Computed properties of Ag2CaSnSe4 (I-42m)

Ag2CaSnSe4 was modelled from Ag2CdSnSe4 (I-42m) by replacing Cd by Ca.

Method
r2SCAN: meta-GGA DFT, gave the structure
HSE06: hybrid DFT, relaxed for itself
PBEsol: plane-wave DFT, relaxed for itself

Computing times, on virtual CPUs of a shared AMD EPYC server
Method | k-points | One run
r2SCAN | 8×8×8 | 3.5 min on 1 CPU
PBEsol | 8×8×8 | 2.1 min on 1 CPU
r2SCAN+rVV10 | 8×8×8 | 2.4 min on 1 CPU
HSE06 | 8×8×8 | 1.9 min on 16 CPUs
HISS | 8×8×8 | 87 s on 16 CPUs
One run is the wall time to compute the 8-atom cell from scratch, at fixed geometry with those k-points, plus any analysis of its bands, orbitals and charges, which differs between methods.

Structure
data_Ag2CaSnSe4
_symmetry_space_group_name_H-M 'I-42m'
_symmetry_Int_Tables_number 121
_cell_length_a 6.416
_cell_length_b 6.416
_cell_length_c 11.399
_cell_angle_alpha 90
_cell_angle_beta 90
_cell_angle_gamma 90
loop_
_atom_site_label
_atom_site_fract_x
_atom_site_fract_y
_atom_site_fract_z
Se1 0.2719 0.2719 0.1302
Ag1 0 0.5 0.25
Ca1 0 0 0
Sn1 0 0 0.5

Ca has 4 Se at 2.88 Å; Ag has 4 Se at 2.65 Å; Sn has 4 Se at 2.55 Å.

Stability
At 0 K, r2SCAN finds no imaginary vibration at the zone centre, though the machine-learned potential SevenNet-l3i5 finds it unstable, with imaginary vibration in a supercell of 64 atoms (down to 30i cm⁻¹).

Properties
Property | Method and value
Band gap (eV) | r2SCAN gives 1.01, HSE06 gives 1.58, PBEsol gives 0.51
Formation energy (eV/atom) | r2SCAN gives −0.740, HSE06 gives −0.754, PBEsol gives −0.592
Volume per atom (Å³) | r2SCAN gives 29.32, HSE06 gives 29.66, PBEsol gives 28.38
Harmonic-mean electron mass (m_e) | r2SCAN gives 0.177, HSE06 gives 0.194
Harmonic-mean hole mass (m_e) | HSE06 gives 0.46

In r2SCAN the gap is direct; the valence edge is mainly Se p and Ag d. The hybrid HISS in a DFT program disagrees on the band gap, giving 2.04 eV.